Relaxed structures: SrCa2Se3

In SrCa2Se3, every Se atom was replaced by S or Te. Each began in the structure of SrCa2Se3, and the atoms and the lattice relaxed within its symmetry.

SrCa2Se3 (P-3m1), relaxed in LDA (GPAW):
{"group": "P-3m1", "cell": {"a": 4.178, "c": 10.241}, "sites": [["Ca", "2d", "1/3", "2/3", 0.3391], ["Se", "1b", 0, 0, 0.5], ["Se", "2d", "1/3", "2/3", 0.8211], ["Sr", "1a", 0, 0, 0]]}

SrCa2Se3 (P-3m1), relaxed in OFR2 (VASP):
{"group": "P-3m1", "cell": {"a": 4.23, "c": 10.366}, "sites": [["Ca", "2d", "1/3", "2/3", 0.3388], ["Se", "1b", 0, 0, 0.5], ["Se", "2d", "1/3", "2/3", 0.8216], ["Sr", "1a", 0, 0, 0]]}

SrCa2Se3 (P-3m1), relaxed in optB88-vdW (SIESTA):
{"group": "P-3m1", "cell": {"a": 4.276, "c": 10.492}, "sites": [["Ca", "2d", "1/3", "2/3", 0.3388], ["Se", "1b", 0, 0, 0.5], ["Se", "2d", "1/3", "2/3", 0.8215], ["Sr", "1a", 0, 0, 0]]}

SrCa2S3 (P-3m1), relaxed in LDA (GPAW):
{"group": "P-3m1", "cell": {"a": 4.02, "c": 9.856}, "sites": [["Ca", "2d", "1/3", "2/3", 0.3394], ["S", "1b", 0, 0, 0.5], ["S", "2d", "1/3", "2/3", 0.8208], ["Sr", "1a", 0, 0, 0]]}

SrCa2S3 (P-3m1), relaxed in OFR2 (VASP):
{"group": "P-3m1", "cell": {"a": 4.069, "c": 9.972}, "sites": [["Ca", "2d", "1/3", "2/3", 0.3392], ["S", "1b", 0, 0, 0.5], ["S", "2d", "1/3", "2/3", 0.8211], ["Sr", "1a", 0, 0, 0]]}

SrCa2S3 (P-3m1), relaxed in optB88-vdW (SIESTA):
{"group": "P-3m1", "cell": {"a": 4.113, "c": 10.085}, "sites": [["Ca", "2d", "1/3", "2/3", 0.3392], ["S", "1b", 0, 0, 0.5], ["S", "2d", "1/3", "2/3", 0.821], ["Sr", "1a", 0, 0, 0]]}

SrCa2Te3 (P-3m1), relaxed in LDA (GPAW):
{"group": "P-3m1", "cell": {"a": 4.467, "c": 10.949}, "sites": [["Ca", "2d", "1/3", "2/3", 0.3387], ["Sr", "1a", 0, 0, 0], ["Te", "1b", 0, 0, 0.5], ["Te", "2d", "1/3", "2/3", 0.8215]]}

SrCa2Te3 (P-3m1), relaxed in OFR2 (VASP):
{"group": "P-3m1", "cell": {"a": 4.53, "c": 11.102}, "sites": [["Ca", "2d", "1/3", "2/3", 0.3385], ["Sr", "1a", 0, 0, 0], ["Te", "1b", 0, 0, 0.5], ["Te", "2d", "1/3", "2/3", 0.8219]]}

SrCa2Te3 (P-3m1), relaxed in optB88-vdW (SIESTA):
{"group": "P-3m1", "cell": {"a": 4.582, "c": 11.222}, "sites": [["Ca", "2d", "1/3", "2/3", 0.3383], ["Sr", "1a", 0, 0, 0], ["Te", "1b", 0, 0, 0.5], ["Te", "2d", "1/3", "2/3", 0.8222]]}

SrCa2S3 (P-3m1), held on the lattice of SrCa2Se3, relaxed in r2SCAN (VASP):
{"group": "P-3m1", "cell": {"a": 4.281, "c": 10.494}, "sites": [["Ca", "2d", "1/3", "2/3", 0.3384], ["S", "1b", 0, 0, 0.5], ["S", "2d", "1/3", "2/3", 0.8227], ["Sr", "1a", 0, 0, 0]]}

SrCa2S3 (P-3m1), held on the lattice of SrCa2Se3, relaxed in PBEsol (VASP):
{"group": "P-3m1", "cell": {"a": 4.232, "c": 10.37}, "sites": [["Ca", "2d", "1/3", "2/3", 0.3385], ["S", "1b", 0, 0, 0.5], ["S", "2d", "1/3", "2/3", 0.8225], ["Sr", "1a", 0, 0, 0]]}

SrCa2S3 (P-3m1), held on the lattice of SrCa2Se3, relaxed in LDA (GPAW):
{"group": "P-3m1", "cell": {"a": 4.179, "c": 10.242}, "sites": [["Ca", "2d", "1/3", "2/3", 0.3388], ["S", "1b", 0, 0, 0.5], ["S", "2d", "1/3", "2/3", 0.8219], ["Sr", "1a", 0, 0, 0]]}

SrCa2S3 (P-3m1), held on the lattice of SrCa2Se3, relaxed in OFR2 (VASP):
{"group": "P-3m1", "cell": {"a": 4.23, "c": 10.367}, "sites": [["Ca", "2d", "1/3", "2/3", 0.3385], ["S", "1b", 0, 0, 0.5], ["S", "2d", "1/3", "2/3", 0.8223], ["Sr", "1a", 0, 0, 0]]}

SrCa2S3 (P-3m1), held on the lattice of SrCa2Se3, relaxed in optB88-vdW (SIESTA):
{"group": "P-3m1", "cell": {"a": 4.276, "c": 10.492}, "sites": [["Ca", "2d", "1/3", "2/3", 0.3386], ["S", "1b", 0, 0, 0.5], ["S", "2d", "1/3", "2/3", 0.822], ["Sr", "1a", 0, 0, 0]]}
